Relaxed structures: Mg2CdSe3

The amount of As in Mg2CdSe3 was varied, by putting it in place of one Se atom (site 3 of 3) in cells of 36 and 12 atoms. In each cell the atoms and the lattice relaxed.

Mg2CdSe3 (Cc), relaxed in PBE0-1/3:
{"group": "Cc", "cell": {"a": 7.345, "b": 12.721, "c": 7.352, "beta": 109.51}, "sites": [["Cd", "4a", 0.498, 0.0849, 0.4993], ["Mg", "4a", 0.498, 0.2513, 0], ["Mg", "4a", 0.4995, 0.4171, 0.5], ["Se", "4a", 0.1151, 0.0832, 0.3711], ["Se", "4a", 0.1265, 0.2451, 0.8714], ["Se", "4a", 0.1287, 0.4127, 0.3814]]}

As substituting for Se (site 3 of 3) in Mg2CdSe3 (Cc), 5.56% As, spin-polarized, relaxed in r2SCAN:
36
Lattice="1.179 -6.2906 6.9662 1.2263 6.3274 6.9916 -9.8998 -0.0225 7.0053" pbc="T T T"
Mg -1.252 -1.045 3.487
Se -2.432 1.051 4.405
Mg 1.183 -5.224 6.999
Mg -2.5 -3.121 6.953
Cd -6.213 -1.077 7.035
Mg -2.498 1.056 6.98
Se -0.067 1.08 7.81
Se -7.437 1.172 7.834
Se -0.119 -3.211 7.89
Se -3.695 -1.038 7.878
Se -3.75 3.126 7.886
Se 0.093 5.256 7.903
Mg -3.727 -1.035 10.446
Cd -3.753 -5.259 10.471
Mg -7.463 -3.184 10.464
Mg -0.045 -3.153 10.463
Cd -7.439 1.063 10.505
Cd -0.035 1.094 10.46
Mg -3.735 3.171 10.472
Se -5.026 -3.078 11.314
Se -8.721 -1.114 11.305
Se -1.304 -1.082 11.304
Se -4.912 1.058 11.345
Se -8.72 3.192 11.437
Se -1.319 3.244 11.366
Se -5 5.217 11.373
Mg -4.942 -3.085 13.861
Mg -4.865 1.005 13.908
Cd -8.634 -1.143 13.995
Cd -1.217 -1.052 13.954
Mg -8.661 3.108 14.006
Se -2.483 1.118 14.806
Se -6.222 3.017 14.87
As -6.245 -0.982 14.981
Mg -6.284 -1.012 17.566
Se -7.455 1.1 18.428

As substituting for Se (site 3 of 3) in Mg2CdSe3 (Cc), 5.56% As, spin-polarized, relaxed in PBEsol:
36
Lattice="1.1804 -6.2916 6.9598 1.2124 6.3105 6.9716 -9.8071 -0.0184 6.985" pbc="T T T"
Mg -1.243 -1.045 3.479
Se -2.416 1.051 4.384
Mg -2.467 -3.131 6.942
Mg 1.178 -5.233 6.985
Cd -6.142 -1.071 7.005
Mg -2.469 1.042 6.955
Se -7.367 1.127 7.828
Se -0.041 1.056 7.814
Se -0.077 -3.186 7.872
Se -3.653 -1.047 7.864
Se -3.702 3.119 7.859
Se 0.06 5.245 7.88
Cd -3.712 -5.254 10.441
Mg -7.38 -3.183 10.446
Mg -0.032 -3.15 10.444
Mg -3.697 -1.041 10.432
Cd -0.025 1.076 10.447
Mg -3.697 3.166 10.437
Cd -7.373 1.058 10.47
Se -4.958 -3.1 11.303
Se -8.625 -1.105 11.293
Se -1.279 -1.078 11.295
Se -4.874 1.061 11.307
Se -1.289 3.212 11.341
Se -4.936 5.219 11.347
Se -8.631 3.167 11.412
Mg -4.92 -3.1 13.86
Cd -8.52 -1.118 13.945
Cd -1.226 -1.058 13.924
Mg -4.881 1.013 13.87
Mg -8.586 3.111 13.975
Se -2.478 1.092 14.777
Se -6.16 3.056 14.838
As -6.135 -1.019 14.942
Mg -6.211 -1.042 17.507
Se -7.377 1.077 18.379

As substituting for Se (site 3 of 3) in Mg2CdSe3 (Cc), 5.56% As, spin-polarized, relaxed in HSE06:
36
Lattice="1.1827 -6.3023 6.9794 1.2238 6.3326 7 -9.9178 -0.0203 7.0184" pbc="T T T"
Mg -1.254 -1.047 3.492
Se -2.44 1.05 4.412
Mg 1.189 -5.234 7.011
Mg -2.504 -3.128 6.968
Cd -6.222 -1.079 7.044
Mg -2.502 1.058 6.993
Se -0.07 1.083 7.826
Se -7.449 1.172 7.847
Se -0.119 -3.222 7.905
Se -3.702 -1.04 7.891
Se -3.757 3.131 7.9
Se 0.086 5.261 7.911
Cd -3.759 -5.265 10.49
Mg -7.476 -3.19 10.482
Mg -0.045 -3.162 10.483
Mg -3.731 -1.038 10.463
Cd -7.454 1.066 10.52
Cd -0.038 1.092 10.478
Mg -3.744 3.173 10.491
Se -5.034 -3.083 11.336
Se -8.735 -1.115 11.322
Se -1.306 -1.087 11.324
Se -4.923 1.056 11.362
Se -1.323 3.243 11.385
Se -5.01 5.224 11.39
Se -8.737 3.193 11.457
Mg -4.942 -3.101 13.884
Mg -4.873 1.004 13.928
Cd -8.675 -1.141 14.011
Cd -1.224 -1.058 13.976
Mg -8.678 3.113 14.031
Se -2.491 1.112 14.831
Se -6.234 3.02 14.893
As -6.277 -0.982 15.008
Mg -6.296 -1.02 17.601
Se -7.472 1.097 18.457

As substituting for Se (site 3 of 3) in Mg2CdSe3 (Cc), 5.56% As, spin-polarized, relaxed in PBE0-1/3:
36
Lattice="1.1832 -6.2875 6.9633 1.2177 6.3089 6.9769 -9.8945 -0.0189 6.9987" pbc="T T T"
Mg -1.25 -1.045 3.482
Se -2.438 1.046 4.397
Mg 1.191 -5.22 6.993
Mg -2.497 -3.121 6.951
Cd -6.209 -1.075 7.028
Mg -2.498 1.053 6.971
Se -0.075 1.081 7.805
Se -7.432 1.17 7.825
Se -0.116 -3.213 7.883
Se -3.695 -1.039 7.868
Se -3.744 3.121 7.878
Se 0.083 5.242 7.885
Mg -3.72 -1.04 10.433
Cd -0.037 1.081 10.449
Cd -3.749 -5.253 10.463
Mg -7.455 -3.184 10.455
Mg -0.043 -3.159 10.454
Cd -7.437 1.06 10.489
Mg -3.734 3.16 10.462
Se -5.02 -3.078 11.307
Se -8.714 -1.113 11.29
Se -1.301 -1.089 11.294
Se -4.914 1.048 11.326
Se -8.718 3.177 11.425
Se -1.319 3.225 11.352
Se -4.999 5.204 11.358
Mg -4.92 -3.099 13.851
Cd -1.217 -1.06 13.938
Mg -4.862 0.996 13.884
Cd -8.667 -1.129 13.968
Mg -8.658 3.101 13.992
Se -2.488 1.099 14.789
Se -6.218 3.006 14.849
As -6.272 -0.986 14.966
Mg -6.277 -1.03 17.555
Se -7.455 1.084 18.403

As substituting for Se (site 3 of 3) in Mg2CdSe3 (Cc), 16.7% As, spin-polarized, relaxed in r2SCAN (doubtful):
12
Lattice="-3.7542 -6.2968 0.1186 -3.7312 6.2832 0.1035 2.7179 0.0129 -7.0174" pbc="T T T"
Cd -0.925 -1.075 -6.822
As 1.566 -1.025 -6.054
Se -2.27 1.116 -6.058
Se -2.298 -3.22 -5.987
Mg -2.423 -3.156 -3.415
Cd -2.417 1.061 -3.41
Mg -2.466 5.244 -3.361
Se 0.111 1.082 -2.596
Se -3.709 -1.096 -2.525
Se -3.719 3.182 -2.487
Mg -3.699 -5.251 0.082
Mg -3.678 3.142 0.07

As substituting for Se (site 3 of 3) in Mg2CdSe3 (Cc), 16.7% As, spin-polarized, relaxed in PBEsol:
12
Lattice="-3.7377 -6.248 0.1325 -3.7289 6.2431 0.1262 2.7458 0.0048 -7.0006" pbc="T T T"
Cd -0.875 -1.058 -6.782
Se -2.237 -3.184 -5.956
As 1.601 -1.042 -6.038
Se -2.232 1.088 -6.01
Mg -2.404 -3.121 -3.391
Cd -2.404 1.05 -3.386
Mg -2.459 5.211 -3.333
Se 0.104 1.077 -2.592
Se -3.686 -1.071 -2.479
Se -3.696 3.145 -2.463
Mg -3.691 -5.213 0.094
Mg -3.667 3.119 0.089

As substituting for Se (site 3 of 3) in Mg2CdSe3 (Cc), 16.7% As, spin-polarized, relaxed in HSE06:
12
Lattice="-3.7886 -6.3933 -0.209 -3.6968 6.3458 0.2014 2.5067 -0.2089 -6.8933" pbc="T T T"
Mg -1.159 -5.521 -6.918
Cd -1.203 -1.426 -6.864
Se -2.588 -3.557 -6.092
As 1.288 -1.384 -6.102
Se -2.407 0.85 -6.063
Mg -2.556 -3.269 -3.53
Cd -2.457 0.989 -3.416
Mg -2.465 5.368 -3.261
Se -3.806 -1.181 -2.664
Se -3.744 3.19 -2.628
Se 0.016 1.02 -2.406
Mg -3.66 3.135 -0.053
